Relaxed structures: Pb2Nb2O7

Biaxial strain was applied to Pb2Nb2O7 in the (001) plane. Positive strain is tensile. Indices refer to the conventional cell of the ordered crystal (Fd-3m). The atoms and the rest of the lattice relaxed, so that the only stress is the imposed one.

Pb2Nb2O7 (Fd-3m), unstable to distortion according to a learned potential, relaxed in PBE (VASP):
{"group": "Fd-3m", "origin": 2, "cell": {"a": 10.805}, "sites": [["Nb", "16c", 0, 0, 0], ["O", "8b", 0.125, 0.125, 0.625], ["O", "48f", 0.0595, 0.375, 0.375], ["Pb", "16d", 0, 0, 0.5]]}

Pb2Nb2O7 (Fd-3m), -0.8% biaxial strain in the (001) plane, relaxed in PBE (VASP):
{"group": "I4_1/amd", "origin": 2, "cell": {"a": 7.58, "c": 10.882}, "sites": [["Nb", "8d", 0, 0, 0.5], ["O", "4a", 0, 0.25, 0.875], ["O", "8e", 0, 0.25, 0.1902], ["O", "16g", 0.185, 0.065, 0.375], ["Pb", "8c", 0, 0, 0]]}

Pb2Nb2O7 (Fd-3m), -1.6% biaxial strain in the (001) plane, relaxed in PBE (VASP):
{"group": "I4_1/amd", "origin": 2, "cell": {"a": 7.518, "c": 10.958}, "sites": [["Nb", "8d", 0, 0, 0.5], ["O", "4a", 0, 0.25, 0.875], ["O", "8e", 0, 0.25, 0.1898], ["O", "16g", 0.1856, 0.0644, 0.375], ["Pb", "8c", 0, 0, 0]]}

Pb2Nb2O7 (Fd-3m), -2.4% biaxial strain in the (001) plane, relaxed in PBE (VASP):
{"group": "I4_1/amd", "origin": 2, "cell": {"a": 7.457, "c": 11.035}, "sites": [["Nb", "8d", 0, 0, 0.5], ["O", "4a", 0, 0.25, 0.875], ["O", "8e", 0, 0.25, 0.1893], ["O", "16g", 0.186, 0.064, 0.375], ["Pb", "8c", 0, 0, 0]]}

Pb2Nb2O7 (Fd-3m), -2.4% biaxial strain in the (001) plane, other dimensions held, relaxed in PBE (VASP):
{"group": "I4_1/amd", "origin": 2, "cell": {"a": 7.457, "c": 10.805}, "sites": [["Nb", "8d", 0, 0, 0.5], ["O", "4a", 0, 0.25, 0.875], ["O", "8e", 0, 0.25, 0.1879], ["O", "16g", 0.187, 0.063, 0.375], ["Pb", "8c", 0, 0, 0]]}
